Ag3Bi3AuSb (Pmm2)

This crystal was modelled from Ag3In3SnSb (Pmm2; itself made from Ag3Sn by substitution) by replacing Sn by Au, then replacing In by Bi.

We optimised the atoms and lattice with plane-wave PBEsol, keeping the symmetry. For comparison we relaxed it with the machine-learned potential PET-OMAD-S.

Computing times, on virtual CPUs of a shared Intel Xeon (Granite Rapids) server
Method | k-points | One run
PBEsol | 9×4×8 | 3 min on 2 CPUs
r2SCAN | 9×4×8 | 5.6 min on 2 CPUs
PET-OMAD-S | n/a | under 1 s on 1 CPU
One run is the wall time to compute the 8-atom cell from scratch, at fixed geometry with those k-points, plus any analysis of its bands, orbitals and charges, which differs between methods.

An atom moved by 1.0 Å as the cell relaxed, so its bonds may not be those that it was built with. The density of states is a broadened average over interpolated bands, and can be 20% or more from the value at the Fermi level itself.

The crystal is orthorhombic (Pmm2). Its primitive cell in JSON:
{"lattice_angstrom": [[0.0, 4.4007, 0.0], [10.0277, 0.0, 0.0], [0.0, 0.0, -4.4099]], "species": ["Ag", "Ag", "Ag", "Bi", "Bi", "Bi", "Au", "Sb"], "fractional": [[0.5, 0.0, 0.8666], [0.0, 0.1904, 0.872], [0.0, 0.8096, 0.872], [0.0, 0.5, 0.8768], [0.5, 0.1975, 0.3671], [0.5, 0.8025, 0.3671], [0.0, 0.0, 0.3731], [0.5, 0.5, 0.4053]]}

At 0 K, PET-OMAD-S finds a vibration that is very soft or unstable. In PBEsol it is unstable against its elements.

Method | Formation energy (eV/atom) | Volume per atom (Å³) | Density of states at E_F (states/eV per atom)
PBEsol | 0.071 | 24.33 | 0.35
PET-OMAD-S | 0.065 | 24.28 | n/a

It has no band gap in PBEsol.